Monoclinic Bi4CrAl7O18 from first principles

The starting structure is Materials Project mp-1228228.

Method
VASP relaxed the atoms and the lattice in PBE+U, with PBE PAW potentials (O, Al, Cr_pv, Bi), a 520 eV cutoff, Gaussian smearing of 0.05 eV, U = 3.7 eV on Cr d and 3×4×3 k-points along the computed cell's own vectors. r2SCAN was run once at that geometry, with no U, from the same starting spins. Its potential for Cr has the 3p shell in the core. The spins are collinear and spin–orbit coupling is left out, so no moment has an orbital part. An atom's moment is the part within a sphere round it, so the atoms' moments needn't add up to the cell's. In a test, such moments on V to Ni lay typically 0.2 to 0.4 μB from measured ordered moments.

Computing times, on virtual CPUs of a shared Intel Xeon server
Method | k-points | Work | Runs | Total CPU time
PBE+U (VASP) | 3×4×3 | 1 cell of 30 atoms, relaxed | 3 | 55 min
r2SCAN (VASP) | 3×4×3 | 1 cell of 30 atoms, fixed geometry | 1 | 74 min
A total includes any relaxation, mostly from another method's geometry, and further runs for band edges, spin states, other properties or references, whose cells and meshes can differ.

The PBE+U formation energy is against the pure elements, each relaxed by the same method but with no U on Cr. It includes the fitted corrections of Wang et al. (2021) that the Materials Project uses: −0.687 eV for each O and −1.999 eV for each Cr. In a test on known compounds, such values lay typically 0.05 eV per atom from measured enthalpies, and over 0.18 in one case of ten. It doesn't show whether the crystal is stable against other compounds.

Structure
The crystal is monoclinic (P2). Its 30-atom cell in POSCAR format:
Bi4CrAl7O18
1.0
7.8085 0 0.0029
0 5.819 0
-0.015 0 8.2773
O Al Cr Bi
18 7 1 4
Direct
0.3748 0.2505 0.7167
0.6252 0.2505 0.2833
0.881 0.7477 0.792
0.119 0.7477 0.208
0.6253 0.7477 0.2915
0.3747 0.7477 0.7085
0.1232 0.2518 0.2082
0.8768 0.2518 0.7918
0.5 0.5143 0
0 0.4958 0.5
0.1388 0.4996 0.9171
0.8612 0.4996 0.0829
0.6419 0.5121 0.5878
0.3581 0.5121 0.4122
0.1436 0.9992 0.9369
0.8564 0.9992 0.0631
0.6486 0.9896 0.5648
0.3514 0.9896 0.4352
0 0.2615 0
0.5 0.7386 0.5
0 0.7374 0
0.3516 0.5035 0.8413
0.6484 0.5035 0.1587
0.8551 0.5002 0.6615
0.1449 0.5002 0.3385
0.5 0.2583 0.5
0.1708 0.9992 0.6724
0.8292 0.9992 0.3276
0.674 0.9958 0.8298
0.326 0.9958 0.1702

Spin moments in μB, in the same order of atoms:
PBE+U: −0.01 −0.01 0.00 0.00 0.00 0.00 0.00 0.00 0.00 0.00 0.00 0.00 0.00 0.00 0.00 0.00 −0.01 −0.01 0.00 0.00 0.00 0.00 0.00 0.00 0.00 2.92 0.00 0.00 0.00 0.00
r2SCAN: 0.00 0.00 0.00 0.00 0.00 0.00 0.00 0.00 0.00 0.00 0.00 0.00 0.01 0.01 0.00 0.00 0.00 0.00 0.00 0.00 0.00 0.00 0.00 0.00 0.00 2.86 0.01 0.01 0.00 0.00

Results
Property | Method and value
Net spin moment of the 30-atom cell | PBE+U gives 3.00 μB, r2SCAN gives 3.00 μB
Formation energy | PBE+U gives −2.772 eV/atom
Volume | PBE+U gives 12.54 Å³ per atom

In PBE+U the state given has parallel spins, and a gap at the computed k-points. Its spins started with sizes of 4 μB on Cr. The crystal was relaxed from a start with parallel spins. No other order was tried, so the true one is left open. The relaxation kept the symmetry of the atoms and their starting spins. Any distortions of under 0.02 Å were then averaged out.